Crystal record: Li2MnFeO4 (Pmm2)

The starting structure is that of LiMnO2 (Pmmn), with half of the Mn replaced by Fe in one ordered arrangement.

PBEsol: plane-wave DFT (VASP), gave the structure
r2SCAN+rVV10: meta-GGA DFT (VASP), at the PBEsol geometry

Computing times, on virtual CPUs of a shared server
Method | k-points | One run
PBEsol (VASP) | 13×9×6 | 2.3 min on 6 CPUs
r2SCAN+rVV10 (VASP) | 13×9×6 | 4.4 min on 8 CPUs
One run is the wall time to compute the 8-atom cell from scratch, at fixed geometry with those k-points, plus any analysis of its bands, orbitals and charges, which differs between methods.

The density of states is a broadened average over interpolated bands, and can be 20% or more from the value at the Fermi level itself. PBEsol often misses the gap of magnetic compounds like this one. The formation energy's elemental references include antiferromagnetic fcc Mn. Bulk Li2MnFeO4 was computed with parallel spins. At its relaxed geometry under PBEsol, one antiparallel start ends about 100 meV per magnetic atom higher, and no other order was tried.

Method | Formation energy (eV/atom) | Density of states within 0.4 eV of E_F (states/eV per atom)
PBEsol | −1.755 | 0.45
r2SCAN+rVV10 | n/a | 0.50

Local-orbital PBE in the program CP2K has no result, as it didn't converge within the allowed steps.

At 0 K, the machine-learned potential MACE-MPA-0 finds it unstable, with imaginary vibration at the zone centre (down to 108i cm⁻¹).

The crystal is orthorhombic (Pmm2). Its primitive cell in POSCAR format:
Li2MnFeO4
1.0
2.7794 0 0
0 4.0351 0
0 0 5.8203
Li O Mn Fe
2 4 1 1
Direct
0.5 0.5 0.3919
0 0 0.6013
0.5 0 0.3507
0 0.5 0.1084
0.5 0 0.8908
0 0.5 0.6518
0.5 0.5 0.874
0 0 0.1309